Relaxed structures: Ca2Cr2O5

In Ca2Cr2O5, one Cr atom in 8 (4-fold site) was replaced by Mg or Co. All runs used one cell of 36 atoms, in which the atoms and the lattice relaxed.

Ca2Cr2O5 (Cm), spin-polarized, not the ground state, relaxed in HSE06:
{"group": "Cm", "cell": {"a": 7.698, "b": 14.887, "c": 5.356, "beta": 134.08}, "sites": [["Ca", "4b", 0.2281, 0.3538, 0.9833], ["Ca", "4b", 0.2719, 0.1462, 0.0275], ["Cr", "2a", 0.1829, 0, 0.3904], ["Cr", "2a", 0.3168, 0.5, 0.5245], ["Cr", "4b", 0.25, 0.25, 0.5095], ["O", "2a", 0.1286, 0, 0.9843], ["O", "2a", 0.3715, 0.5, 0.2274], ["O", "4b", 0.0016, 0.2361, 0.0099], ["O", "4b", 0.1923, 0.3856, 0.4602], ["O", "4b", 0.3077, 0.1144, 0.575], ["O", "4b", 0.4984, 0.264, 0.5066]]}

Ca2Cr2O5 (started in Cm), spin-polarized, not the ground state, relaxed in PBEsol (doubtful: it relaxed to a cell whose proportions differ from the given one's by over 8%):
{"group": "Ima2", "cell": {"a": 14.719, "b": 5.495, "c": 5.316}, "sites": [["Ca", "8c", 0.106, 0.0204, 0.9977], ["Cr", "4a", 0, 0, 0.4915], ["Cr", "4b", 0.25, 0.5619, 0.0403], ["O", "4b", 0.25, 0.6243, 0.3913], ["O", "8c", 0.0162, 0.7473, 0.2435], ["O", "8c", 0.1348, 0.0621, 0.4796]]}

Ca2Cr2O5 (Cm), spin-polarized, not the ground state, relaxed in r2SCAN:
{"group": "Cm", "cell": {"a": 7.698, "b": 14.863, "c": 5.347, "beta": 133.99}, "sites": [["Ca", "4b", 0.2285, 0.3542, 0.9831], ["Ca", "4b", 0.2715, 0.1458, 0.0265], ["Cr", "2a", 0.1823, 0, 0.3899], ["Cr", "2a", 0.3174, 0.5, 0.5253], ["Cr", "4b", 0.25, 0.25, 0.5098], ["O", "2a", 0.1305, 0, 0.9845], ["O", "2a", 0.3696, 0.5, 0.2241], ["O", "4b", 0.0021, 0.2354, 0.0101], ["O", "4b", 0.1913, 0.3855, 0.4609], ["O", "4b", 0.3088, 0.1145, 0.5771], ["O", "4b", 0.4979, 0.2649, 0.5059]]}

Mg substituting for Cr (4-fold site) in Ca2Cr2O5 (Cm), 1 in 8, spin-polarized, not the ground state, relaxed in HSE06:
36
Lattice="0 5.5604 -5.37 0 -5.5549 -5.3643 -7.39 -2.7802 2.685" pbc="T T T"
O -2.018 -0.341 -8.116
Cr -0.021 -0.005 -8.085
Ca -5.863 -2.653 -8.026
Ca -1.527 -2.653 -8.026
O -0.274 1.379 -6.746
O -3.695 -4.833 -5.875
O -3.695 0.74 -5.9
O -2.196 3.178 -5.566
O -5.403 -2.469 -5.46
O -1.987 -2.469 -5.46
Ca -5.86 -0.165 -5.347
Ca -1.53 -0.165 -5.347
Cr -3.695 -3.155 -5.098
Cr -3.695 2.407 -5.144
O -7.176 -4.168 -4.057
O -0.214 -4.168 -4.057
O -7.178 1.406 -4.065
O -0.212 1.406 -4.065
O -3.695 2.161 -3.375
O -3.695 -3.454 -3.218
O -5.424 -0.368 -2.853
O -1.966 -0.368 -2.853
O -5.372 -5.901 -2.746
Cr -7.369 -5.565 -2.716
Ca -5.829 -2.64 -2.713
Ca -1.561 -2.64 -2.713
Cr -7.329 -0.023 -2.745
Cr -0.061 -0.023 -2.745
Mg -3.695 0.366 -2.469
Cr -3.695 -5.179 -2.433
O -7.116 -4.181 -1.376
O -7.238 1.362 -1.384
O -0.152 1.362 -1.385
O -5.194 -2.382 -0.196
Ca -5.819 -0.093 -0.033
Ca -1.571 -0.093 -0.033

Mg substituting for Cr (4-fold site) in Ca2Cr2O5 (Cm), 1 in 8, spin-polarized, not the ground state, relaxed in PBEsol (doubtful: it relaxed to a cell whose proportions differ from the given one's by over 8%):
36
Lattice="0 5.5127 -5.3121 0 -5.5068 -5.306 -7.3385 -2.7564 2.6561" pbc="T T T"
O -2.005 -0.33 -8.095
Ca -5.786 -2.635 -8.001
Ca -1.552 -2.635 -8.001
Cr -0.008 0.002 -8.012
O -0.274 1.352 -6.676
O -3.669 0.71 -5.887
O -3.669 -4.816 -5.763
O -5.335 -2.429 -5.399
O -2.004 -2.429 -5.399
O -1.991 3.093 -5.426
Ca -5.778 -0.122 -5.264
Ca -1.561 -0.122 -5.264
Cr -3.669 2.4 -5.09
Cr -3.669 -3.124 -5.046
O -7.127 -4.119 -4.018
O -0.211 -4.119 -4.018
O -7.114 1.391 -4.021
O -0.224 1.391 -4.021
O -3.669 -3.432 -3.204
O -3.669 2.203 -3.249
O -5.333 -5.843 -2.782
O -5.39 -0.377 -2.818
O -1.948 -0.377 -2.818
Cr -7.33 -5.511 -2.7
Ca -5.792 -2.614 -2.667
Ca -1.547 -2.614 -2.667
Cr -7.326 -0.013 -2.712
Cr -0.012 -0.013 -2.712
Cr -3.669 -5.156 -2.428
Mg -3.669 0.39 -2.441
O -7.064 -4.161 -1.364
O -7.105 1.362 -1.37
O -0.234 1.362 -1.37
O -5.348 -2.42 -0.113
Ca -5.78 -0.123 -0.035
Ca -1.558 -0.123 -0.035

Mg substituting for Cr (4-fold site) in Ca2Cr2O5 (Cm), 1 in 8, spin-polarized, not the ground state, relaxed in r2SCAN:
36
Lattice="0 5.57 -5.3635 0 -5.565 -5.3584 -7.373 -2.785 2.6817" pbc="T T T"
O -2.016 -0.349 -8.119
Cr -0.021 -0.006 -8.078
Ca -5.844 -2.662 -8.02
Ca -1.529 -2.662 -8.02
O -0.29 1.377 -6.738
O -3.686 -4.85 -5.868
O -3.686 0.737 -5.889
O -2.166 3.187 -5.56
O -5.389 -2.468 -5.455
O -1.984 -2.468 -5.455
Ca -5.843 -0.164 -5.338
Ca -1.53 -0.164 -5.338
Cr -3.686 -3.164 -5.087
Cr -3.686 2.411 -5.142
O -7.152 -4.172 -4.051
O -0.221 -4.172 -4.051
O -7.15 1.41 -4.06
O -0.223 1.41 -4.06
O -3.686 2.168 -3.359
O -3.686 -3.451 -3.204
O -5.414 -0.37 -2.854
O -1.959 -0.37 -2.854
O -5.357 -5.919 -2.755
Cr -7.352 -5.576 -2.714
Ca -5.816 -2.643 -2.71
Ca -1.557 -2.643 -2.71
Cr -7.327 -0.024 -2.743
Cr -0.046 -0.024 -2.743
Mg -3.686 0.368 -2.468
Cr -3.686 -5.187 -2.426
O -7.083 -4.193 -1.375
O -7.21 1.363 -1.381
O -0.163 1.363 -1.381
O -5.207 -2.383 -0.197
Ca -5.806 -0.094 -0.032
Ca -1.567 -0.094 -0.032

Co substituting for Cr (4-fold site) in Ca2Cr2O5 (Cm), 1 in 8, spin-polarized, not the ground state, relaxed in HSE06:
36
Lattice="0 5.5601 -5.3618 0 -5.5615 -5.3633 -7.386 -2.7801 2.6809" pbc="T T T"
O -1.988 -0.321 -8.176
Ca -5.817 -2.669 -8.098
Ca -1.569 -2.669 -8.098
Cr -0.044 -0.016 -8.095
O -0.179 1.355 -6.742
O -3.693 0.718 -6.002
O -3.693 -4.849 -5.712
O -5.195 -2.413 -5.502
O -2.191 -2.413 -5.502
O -1.977 3.102 -5.493
Ca -5.804 -0.104 -5.312
Ca -1.582 -0.104 -5.312
Cr -3.693 2.432 -5.169
Cr -3.693 -3.193 -5.086
O -7.197 -4.166 -4.065
O -0.189 -4.166 -4.065
O -7.144 1.395 -4.057
O -0.242 1.395 -4.057
O -3.693 -3.458 -3.272
O -3.693 2.207 -3.316
O -5.398 -5.881 -2.814
O -5.392 -0.394 -2.771
O -1.994 -0.394 -2.771
Cr -7.342 -5.576 -2.733
Cr -7.36 -0.014 -2.727
Cr -0.026 -0.014 -2.727
Ca -5.86 -2.634 -2.647
Ca -1.526 -2.634 -2.647
Cr -3.693 -5.203 -2.502
Co -3.693 0.402 -2.44
O -7.207 -4.205 -1.38
O -7.145 1.386 -1.382
O -0.241 1.386 -1.382
O -5.409 -2.458 -0.131
Ca -5.862 -0.167 -0.073
Ca -1.524 -0.167 -0.073

Co substituting for Cr (4-fold site) in Ca2Cr2O5 (Cm), 1 in 8, spin-polarized, not the ground state, relaxed in PBEsol (doubtful: it relaxed to a cell whose proportions differ from the given one's by over 8%):
36
Lattice="0 5.5099 -5.3107 0 -5.5073 -5.308 -7.3182 -2.755 2.6554" pbc="T T T"
O -1.995 -0.343 -8.09
Ca -5.757 -2.653 -7.98
Ca -1.561 -2.653 -7.98
Cr -0.013 -0.001 -8.014
O -0.244 1.352 -6.669
O -3.659 0.71 -5.913
O -3.659 -4.82 -5.756
O -5.316 -2.416 -5.422
O -2.002 -2.416 -5.422
Cr -0.001 2.752 -5.359
O -1.975 3.085 -5.435
Ca -5.751 -0.115 -5.26
Ca -1.567 -0.115 -5.26
Cr -3.659 -3.115 -5.061
Cr -3.659 2.393 -5.102
O -7.086 -4.117 -4.018
O -0.232 -4.117 -4.018
O -7.086 1.393 -4.017
O -0.233 1.393 -4.017
O -3.659 2.178 -3.259
O -3.659 -3.44 -3.225
O -5.323 -5.853 -2.78
O -5.341 -0.369 -2.795
O -1.977 -0.369 -2.795
Cr -7.305 -5.511 -2.703
Ca -5.771 -2.614 -2.661
Ca -1.547 -2.614 -2.661
Cr -3.659 -5.16 -2.448
Co -3.659 0.387 -2.414
O -7.074 -4.158 -1.358
O -7.084 1.362 -1.366
O -0.234 1.362 -1.366
O -5.343 -2.425 -0.125
Ca -5.758 -0.125 -0.054
Ca -1.56 -0.125 -0.054
Cr -7.317 -2.757 -0.049

Co substituting for Cr (4-fold site) in Ca2Cr2O5 (Cm), 1 in 8, spin-polarized, not the ground state, relaxed in r2SCAN:
36
Lattice="0 5.5682 -5.3553 0 -5.5694 -5.3567 -7.3619 -2.7841 2.6777" pbc="T T T"
O -1.983 -0.328 -8.169
Ca -5.795 -2.674 -8.078
Ca -1.567 -2.674 -8.078
Cr -0.034 -0.016 -8.086
O -0.186 1.355 -6.728
O -3.681 0.713 -5.99
O -3.681 -4.859 -5.722
O -5.203 -2.407 -5.515
O -2.159 -2.407 -5.515
O -1.971 3.11 -5.484
Ca -5.783 -0.103 -5.305
Ca -1.579 -0.103 -5.305
Cr -3.681 2.427 -5.159
Cr -3.681 -3.188 -5.091
O -7.148 -4.168 -4.059
O -0.214 -4.168 -4.059
O -7.114 1.4 -4.048
O -0.248 1.4 -4.048
O -3.681 -3.459 -3.268
O -3.681 2.196 -3.3
O -5.379 -5.896 -2.814
O -5.359 -0.398 -2.771
O -2.002 -0.398 -2.771
Cr -7.328 -5.584 -2.73
Cr -7.339 -0.012 -2.722
Cr -0.023 -0.012 -2.722
Ca -5.836 -2.642 -2.646
Ca -1.526 -2.642 -2.646
Cr -3.681 -5.206 -2.501
Co -3.681 0.407 -2.426
O -7.175 -4.213 -1.373
O -7.11 1.386 -1.38
O -0.252 1.386 -1.38
O -5.391 -2.459 -0.129
Ca -5.834 -0.164 -0.071
Ca -1.528 -0.164 -0.071
